Relaxed structures: In2AsSb

One point defect at a time was put into In2AsSb: Sb vacancy; In-on-Sb antisite; O interstitial. The perfect cell has 32 atoms. Its lattice was held, and the atoms relaxed.

A neutral Sb vacancy in In2AsSb (Pmc21), 32-atom cell, spin-polarized, relaxed in r2SCAN:
31
Lattice="0 7.7408 7.3528 0 -7.7408 7.3528 8.933 0 7.3528" pbc="T T T"
In 0 -2.495 3.565
In 1.595 1.267 3.781
Sb 0 -2.471 6.444
Sb 4.465 -2.545 6.427
Sb 0 5.117 6.421
As 2.205 1.301 6.452
In 0 -5.261 6.63
In 4.449 2.514 7.336
In 0 2.451 7.414
In 6.729 -1.244 7.469
In 2.27 -1.146 7.46
As 2.249 -1.274 10.115
As 6.732 -1.209 10.133
As 2.201 6.532 10.133
Sb 4.153 -5.231 10.177
Sb 0 2.504 10.245
Sb 4.78 2.51 10.177
In 0 -2.556 10.911
In 4.487 -2.492 10.933
In 4.446 5.249 10.933
In 2.405 1.18 11.113
In 7.339 1.267 11.133
As 6.634 -6.525 13.795
Sb 4.468 -2.545 13.78
As 2.299 1.216 13.795
As 6.728 1.301 13.804
In 4.484 2.514 14.689
In 2.204 -1.244 14.822
In 6.663 -1.146 14.813
As 6.684 -1.274 17.468
In 6.528 1.18 18.466

A neutral Sb vacancy in In2AsSb (Pmc21), 32-atom cell, spin-polarized, relaxed in PBEsol:
31
Lattice="0 7.7017 7.3113 0 -7.7017 7.3113 8.8932 0 7.3113" pbc="T T T"
In 0 -2.462 3.536
In 1.577 1.303 3.757
Sb 4.447 -2.529 6.387
Sb 0 -2.444 6.394
As 2.194 1.301 6.416
Sb 0 5.08 6.399
In 0 -5.229 6.539
In 4.428 2.507 7.297
In 6.699 -1.236 7.429
In 2.26 -1.142 7.414
In 0 2.43 7.396
Sb 4.14 -5.214 10.125
As 2.227 -1.3 10.057
As 6.701 -1.172 10.08
Sb 4.753 2.487 10.125
As 2.192 6.53 10.08
Sb 0 2.494 10.215
In 0 -2.601 10.862
In 4.477 -2.483 10.863
In 4.416 5.219 10.863
In 2.392 1.149 11.052
In 7.316 1.303 11.068
As 6.598 -6.493 13.717
Sb 4.446 -2.529 13.698
As 2.296 1.209 13.717
As 6.699 1.301 13.727
In 4.466 2.507 14.608
In 2.195 -1.236 14.74
In 6.633 -1.142 14.726
As 6.666 -1.3 17.369
In 6.501 1.149 18.363

A neutral In-on-Sb antisite in In2AsSb (Pmc21), 32-atom cell, relaxed in r2SCAN:
32
Lattice="0 7.7408 7.3528 0 -7.7408 7.3528 8.933 0 7.3528" pbc="T T T"
In 0 2.639 2.644
In 0 -2.489 3.556
In 2.054 1.068 3.911
Sb 0 -2.558 6.373
Sb 4.464 -2.543 6.427
Sb 0 5.233 6.431
As 2.239 1.265 6.532
In 0 -5.274 7.261
In 0 2.536 7.313
In 4.515 2.494 7.265
In 6.691 -1.155 7.425
In 2.209 -1.216 7.463
Sb 4.248 -5.19 10.101
As 6.682 -1.294 10.089
As 2.234 -1.236 10.112
Sb 0 2.543 10.13
Sb 4.685 2.55 10.101
As 2.251 6.447 10.089
In 0 -2.494 10.946
In 4.43 -2.485 10.949
In 4.503 5.255 10.949
In 2.338 1.214 11.067
In 6.879 1.068 11.264
As 6.693 -6.47 13.71
As 2.24 1.271 13.71
Sb 4.47 -2.543 13.78
As 6.694 1.265 13.885
In 4.418 2.494 14.618
In 2.242 -1.155 14.778
In 6.724 -1.216 14.816
As 6.699 -1.236 17.465
In 6.595 1.214 18.42

A neutral In-on-Sb antisite in In2AsSb (Pmc21), 32-atom cell, relaxed in PBEsol:
32
Lattice="0 7.7017 7.3113 0 -7.7017 7.3113 8.8932 0 7.3113" pbc="T T T"
In 0 2.633 2.625
In 0 -2.475 3.528
In 2.037 1.067 3.877
Sb 0 -2.543 6.339
Sb 4.442 -2.532 6.396
Sb 0 5.198 6.396
As 2.228 1.263 6.491
In 0 -5.243 7.201
In 4.491 2.479 7.227
In 0 2.514 7.272
In 2.2 -1.205 7.418
In 6.662 -1.151 7.381
As 6.651 -1.29 10.034
As 2.242 6.412 10.034
Sb 4.231 -5.168 10.052
As 2.225 -1.233 10.06
Sb 0 2.528 10.083
Sb 4.663 2.534 10.052
In 0 -2.472 10.884
In 4.412 -2.477 10.889
In 4.481 5.225 10.889
In 2.328 1.208 11.004
In 6.856 1.067 11.188
As 6.667 -6.434 13.639
As 2.226 1.267 13.639
Sb 4.451 -2.532 13.707
As 6.665 1.263 13.802
In 4.403 2.479 14.539
In 2.231 -1.151 14.692
In 6.694 -1.205 14.73
As 6.668 -1.233 17.371
In 6.565 1.208 18.315

A neutral O interstitial in In2AsSb (Pmc21), 32-atom cell, relaxed in r2SCAN:
33
Lattice="0 7.7408 7.3528 0 -7.7408 7.3528 8.933 0 7.3528" pbc="T T T"
In 0.004 -2.624 3.589
In 2.448 1.083 3.761
Sb 4.384 -2.61 6.446
As 2.113 1.191 6.374
In 4.311 2.431 7.233
In 2.155 -1.224 7.449
In 6.621 -1.235 7.433
Sb 0.041 2.545 9.768
Sb 4.575 -5.167 10.139
Sb 0.373 -4.993 10.147
As 6.736 -1.313 10.097
As 2.317 -1.118 10.101
Sb 4.507 2.578 10.063
As 2.231 6.406 10.109
In 4.469 -2.466 10.941
In 0.112 -2.289 10.957
In 4.488 5.245 10.976
In 2.188 1.345 11.11
In 6.387 0.963 11.344
O 8.137 2.097 11.618
As 6.553 -6.532 13.752
Sb 4.393 -2.613 13.771
Sb 8.865 -2.631 13.801
As 2.038 1.236 13.804
Sb 8.874 5.181 13.756
As 6.337 1.068 13.949
In 8.643 2.369 13.9
In 8.712 -5.333 14.692
In 4.221 2.459 14.709
In 2.187 -1.23 14.805
In 6.622 -1.355 14.91
As 6.712 -1.262 17.537
In 6.875 1.243 18.429

A neutral O interstitial in In2AsSb (Pmc21), 32-atom cell, relaxed in PBEsol:
33
Lattice="0 7.7017 7.3113 0 -7.7017 7.3113 8.8932 0 7.3113" pbc="T T T"
In 0.02 -2.623 3.556
In 2.442 1.064 3.76
Sb 4.354 -2.602 6.407
As 2.088 1.187 6.356
In 4.281 2.418 7.184
In 2.133 -1.225 7.408
In 6.58 -1.23 7.38
Sb 0.045 2.528 9.673
As 6.728 -1.309 10.028
As 2.327 -1.099 10.043
Sb 4.488 2.566 9.996
Sb 4.55 -5.144 10.09
Sb 0.39 -4.966 10.097
As 2.235 6.365 10.05
In 4.47 -2.447 10.872
In 0.138 -2.269 10.9
In 4.487 5.219 10.912
In 2.179 1.354 11.049
In 6.351 0.951 11.278
O 8.086 2.106 11.568
As 6.518 -6.495 13.669
Sb 4.367 -2.599 13.687
Sb 8.82 -2.628 13.714
As 2.012 1.237 13.726
Sb 8.831 5.154 13.685
In 8.586 2.357 13.831
As 6.293 1.053 13.876
In 8.658 -5.304 14.628
In 4.184 2.445 14.632
In 2.172 -1.219 14.72
In 6.589 -1.362 14.83
As 6.702 -1.253 17.444
In 6.858 1.248 18.322
